Orthorhombic FeNi3B4 from first principles

The starting structure is that of NiB (Cmcm), with 1/4 of the Ni replaced by Fe in one ordered arrangement.

PBEsol: plane-wave DFT (VASP), gave the structure
MACE-MPA-0: machine-learned potential, relaxed for itself

Computing times, on virtual CPUs of a shared Intel Xeon server
Method | k-points | One run
PBEsol (VASP) | 12×12×5 | not given
TM (VASP) | 12×12×5 | not given
r2SCAN (GPAW) | 12×12×5 | 8.8 min on 8 CPUs
MACE-MPA-0 | n/a | under 1 s on 1 CPU
PBEsol+DMFT (w2dynamics) | 14×14×6 | not given
One run is the wall time to compute the 8-atom cell from scratch, at fixed geometry with those k-points, plus any analysis of its bands, orbitals and charges, which differs between methods. DMFT's k-points and times are for primitive cells, which can have fewer atoms, and one run covers its bands and all the iterations of its loop.

The anisotropy is the energy with the spins across an axis, as a mean over such directions, less that with them along it. Here that axis is the orthorhombic axis of 7.31 Å. It is the spin-orbit part alone, with no dipolar or shape energy, for a perfectly ordered crystal at 0 K, from the magnetic force theorem on a finer k-mesh than the one listed (in the first method, 23×22×9). In tests on 17 metals, PBEsol gave the measured sign for 16, but came within a factor of two for only 10. Bulk FeNi3B4 was computed with parallel spins. At its relaxed geometry under PBEsol, the lower of two antiparallel starts ends within 15 meV per magnetic atom, so the true order is left open.

Property | Method and value
Formation energy (eV/atom) | PBEsol gives −0.348, MACE-MPA-0 gives −0.248
Spin moment per atom (μB) | PBEsol gives 0.13
Volume per atom (Å³) | PBEsol gives 7.81, MACE-MPA-0 gives 7.90
Magnetocrystalline anisotropy (positive for an easy axis), in meV/atom | PBEsol gives 0.004

It has no band gap in PBEsol, and the states at the Fermi level are mainly Ni d and Fe d. Dynamical mean-field theory (PBEsol+DMFT in w2dynamics; U = 6.6 eV and J = 0.82 eV on Fe d; U = 8.5 eV and J = 0.93 eV on Ni d) describes the paramagnet at 600 K. Such results depend on U and J. The paramagnet is a metal whose quasiparticles are damped, so its mass enhancement is rough. It has a mass enhancement of 2.0 and unscreened d moments of up to 0.8 μB.

At 0 K, MACE-MPA-0 finds no imaginary vibration in a supercell of 32 atoms.

data_FeNi3B4
_symmetry_space_group_name_H-M 'Pmm2'
_symmetry_Int_Tables_number 25
_cell_length_a 2.87
_cell_length_b 2.978
_cell_length_c 7.307
_cell_angle_alpha 90
_cell_angle_beta 90
_cell_angle_gamma 90
loop_
_atom_site_label
_atom_site_fract_x
_atom_site_fract_y
_atom_site_fract_z
B1 0.5 0 0.9338
B2 0.5 0.5 0.0721
B3 0 0 0.4271
B4 0 0.5 0.5683
Fe1 0 0 0.1413
Ni1 0.5 0 0.6484
Ni2 0.5 0.5 0.3562
Ni3 0 0.5 0.8529